Relaxed structures: TaMoTe4

Biaxial strain was applied to a sheet of TaMoTe4 in its plane. Positive strain is tensile. Only the atoms relaxed in the strained cells.

A sheet of TaMoTe4, +1% biaxial strain in its plane, relaxed in PBE (Quantum ESPRESSO):
6
Lattice="6.3202 0 0 0 3.6521 0 0 0 16.6676" pbc="T T F"
Te 4.231 0 6.465
Te 1.033 1.826 6.566
Mo 6.252 0 8.334
Ta 3.234 1.826 8.334
Te 1.033 1.826 10.102
Te 4.231 0 10.203

A sheet of TaMoTe4, +2% biaxial strain in its plane, relaxed in PBE (Quantum ESPRESSO):
6
Lattice="6.3828 0 0 0 3.6883 0 0 0 16.6676" pbc="T T F"
Te 4.276 0 6.496
Te 1.04 1.844 6.567
Mo 6.34 0 8.334
Ta 3.241 1.844 8.334
Te 1.04 1.844 10.101
Te 4.276 0 10.171

A sheet of TaMoTe4, +3% biaxial strain in its plane, relaxed in PBE (Quantum ESPRESSO):
6
Lattice="6.4454 0 0 0 3.7244 0 0 0 16.6676" pbc="T T F"
Te 4.321 0 6.523
Te 1.047 1.862 6.571
Mo 6.423 0 8.334
Ta 3.252 1.862 8.334
Te 4.321 0 10.145
Te 1.047 1.862 10.097
